Relaxed structures: SrP

In SrP, one P atom in 18 (site 1 of 2) was replaced by S or Se. All runs used one cell of 36 atoms, in which the atoms and the lattice relaxed.

S substituting for P (site 1 of 2) in SrP (P-62m), 1 in 18, relaxed in r2SCAN:
{"group": "R3m", "cell": {"a": 13.952, "c": 18.279}, "sites": [["P", "3a", 0, 0, 0.2413], ["P", "3a", 0, 0, 0.4386], ["P", "3a", 0, 0, 0.5639], ["P", "3a", 0, 0, 0.7692], ["P", "3a", 0, 0, 0.8933], ["P", "18c", 0.0006, 0.3338, 0.9366], ["P", "18c", 0.0026, 0.335, 0.7304], ["S", "3a", 0, 0, 0.0895], ["Sr", "9b", 0.0933, 0.5466, 0.499], ["Sr", "9b", 0.0945, 0.5472, 0.1671], ["Sr", "9b", 0.1006, 0.5503, 0.835], ["Sr", "9b", 0.2031, 0.1015, 0.9964], ["Sr", "9b", 0.2035, 0.1018, 0.6667], ["Sr", "9b", 0.2049, 0.1024, 0.3365]]}

S substituting for P (site 1 of 2) in SrP (P-62m), 1 in 18, relaxed in PBEsol:
{"group": "R3m", "cell": {"a": 13.805, "c": 17.951}, "sites": [["P", "3a", 0, 0, 0.2392], ["P", "3a", 0, 0, 0.4363], ["P", "3a", 0, 0, 0.5644], ["P", "3a", 0, 0, 0.7688], ["P", "3a", 0, 0, 0.8955], ["P", "18c", 0.0003, 0.3336, 0.9357], ["P", "18c", 0.0023, 0.335, 0.7313], ["S", "3a", 0, 0, 0.092], ["Sr", "9b", 0.0939, 0.547, 0.4993], ["Sr", "9b", 0.095, 0.5475, 0.1669], ["Sr", "9b", 0.0991, 0.5496, 0.8349], ["Sr", "9b", 0.2033, 0.1017, 0.9972], ["Sr", "9b", 0.2036, 0.1018, 0.6668], ["Sr", "9b", 0.205, 0.1025, 0.3356]]}

S substituting for P (site 1 of 2) in SrP (P-62m), 1 in 18, relaxed in HSE06:
{"group": "R3m", "cell": {"a": 13.932, "c": 18.223}, "sites": [["P", "3a", 0, 0, 0.2411], ["P", "3a", 0, 0, 0.4384], ["P", "3a", 0, 0, 0.5638], ["P", "3a", 0, 0, 0.7692], ["P", "3a", 0, 0, 0.8934], ["P", "18c", 0.0005, 0.3337, 0.9366], ["P", "18c", 0.0026, 0.335, 0.7304], ["S", "3a", 0, 0, 0.0901], ["Sr", "9b", 0.0936, 0.5468, 0.499], ["Sr", "9b", 0.0948, 0.5474, 0.1671], ["Sr", "9b", 0.1004, 0.5502, 0.8351], ["Sr", "9b", 0.2032, 0.1016, 0.9966], ["Sr", "9b", 0.2038, 0.1019, 0.6667], ["Sr", "9b", 0.2052, 0.1026, 0.3363]]}

Se substituting for P (site 1 of 2) in SrP (P-62m), 1 in 18, relaxed in r2SCAN:
{"group": "R3m", "cell": {"a": 13.988, "c": 18.3}, "sites": [["P", "3a", 0, 0, 0.2428], ["P", "3a", 0, 0, 0.4381], ["P", "3a", 0, 0, 0.564], ["P", "3a", 0, 0, 0.7695], ["P", "3a", 0, 0, 0.8943], ["P", "18c", 0.0005, 0.3346, 0.9365], ["P", "18c", 0.0019, 0.3343, 0.7303], ["Se", "3a", 0, 0, 0.0906], ["Sr", "9b", 0.0935, 0.5468, 0.4991], ["Sr", "9b", 0.0954, 0.5477, 0.1666], ["Sr", "9b", 0.0975, 0.5488, 0.836], ["Sr", "9b", 0.2029, 0.1014, 0.667], ["Sr", "9b", 0.2051, 0.1026, 0.3363], ["Sr", "9b", 0.2069, 0.1034, 0.995]]}

Se substituting for P (site 1 of 2) in SrP (P-62m), 1 in 18, relaxed in PBEsol:
{"group": "R3m", "cell": {"a": 13.842, "c": 17.974}, "sites": [["P", "3a", 0, 0, 0.2414], ["P", "3a", 0, 0, 0.4357], ["P", "3a", 0, 0, 0.5643], ["P", "3a", 0, 0, 0.7693], ["P", "3a", 0, 0, 0.8968], ["P", "18c", 0.0002, 0.3345, 0.9356], ["P", "18c", 0.0018, 0.3342, 0.7312], ["Se", "3a", 0, 0, 0.092], ["Sr", "9b", 0.0942, 0.5471, 0.4995], ["Sr", "9b", 0.0959, 0.5479, 0.1663], ["Sr", "9b", 0.0964, 0.5482, 0.8358], ["Sr", "9b", 0.2028, 0.1014, 0.6671], ["Sr", "9b", 0.2055, 0.1028, 0.3356], ["Sr", "9b", 0.2074, 0.1037, 0.9956]]}

Se substituting for P (site 1 of 2) in SrP (P-62m), 1 in 18, relaxed in HSE06:
{"group": "R3m", "cell": {"a": 13.966, "c": 18.251}, "sites": [["P", "3a", 0, 0, 0.2426], ["P", "3a", 0, 0, 0.4381], ["P", "3a", 0, 0, 0.5638], ["P", "3a", 0, 0, 0.7697], ["P", "3a", 0, 0, 0.8944], ["P", "18c", 0.0004, 0.3346, 0.9365], ["P", "18c", 0.0019, 0.3343, 0.7302], ["Se", "3a", 0, 0, 0.091], ["Sr", "9b", 0.0938, 0.5469, 0.4991], ["Sr", "9b", 0.0957, 0.5478, 0.1665], ["Sr", "9b", 0.0973, 0.5486, 0.8361], ["Sr", "9b", 0.203, 0.1015, 0.667], ["Sr", "9b", 0.2053, 0.1027, 0.3362], ["Sr", "9b", 0.2071, 0.1036, 0.9951]]}
